Sc10CoNi (P-1)

Sc10CoNi was modelled from Sc5Co (C2/m) by replacing 50% of the Co by Ni in an ordered pattern.

r2SCAN: meta-GGA DFT (VASP), gave the structure
PBEsol: plane-wave DFT (VASP), relaxed for itself
SevenNet-0: machine-learned potential, relaxed for itself

Computing times, on virtual CPUs of a shared Intel Xeon server
Method | k-points | One run
r2SCAN (VASP) | 7×6×5 | 8 min on 16 CPUs
PBEsol (VASP) | 7×6×5 | 2.5 min on 16 CPUs
OFR2 (VASP) | 7×6×5 | 3.1 min on 16 CPUs
SevenNet-0 | n/a | under 1 s on 1 CPU
One run is the wall time to compute the 12-atom cell from scratch, at fixed geometry with those k-points, plus any analysis of its bands, orbitals and charges, which differs between methods.

The properties listed below are for a state with no moment on Co or Ni. The density of states is a broadened average over interpolated bands, and can be 20% or more from the value at the Fermi level itself.

Triclinic, P-1 (No. 2), with a = 5.788 Å, b = 6.598 Å, c = 7.783 Å, α = 102.2°, β = 105.7°, γ = 106.6°
Sc 2i (0.003, 0.751, 0.000), 2i (0.546, 0.187, 0.213), 2i (0.547, 0.692, 0.212), 2i (0.108, 0.623, 0.372), 2i (0.107, 0.117, 0.372)
Ni 1h (1/2, 1/2, 1/2)
Co 1f (1/2, 0, 1/2)

Property | r2SCAN | PBEsol | SevenNet-0
Formation energy (eV/atom) | −0.100 | −0.120 | −0.185
Volume per atom (Å³) | 21.71 | 20.71 | 21.62
Bulk modulus (GPa) | n/a | n/a | 61
Density of states within 0.4 eV of E_F (states/eV per atom) | 1.19 | 1.28 | n/a

It has no band gap in r2SCAN, and the states at the Fermi level are mainly Sc d. r2SCAN in the program GPAW has no result, as it didn't converge within the allowed steps.

At 0 K, SevenNet-0 finds no imaginary vibration in a supercell of 48 atoms.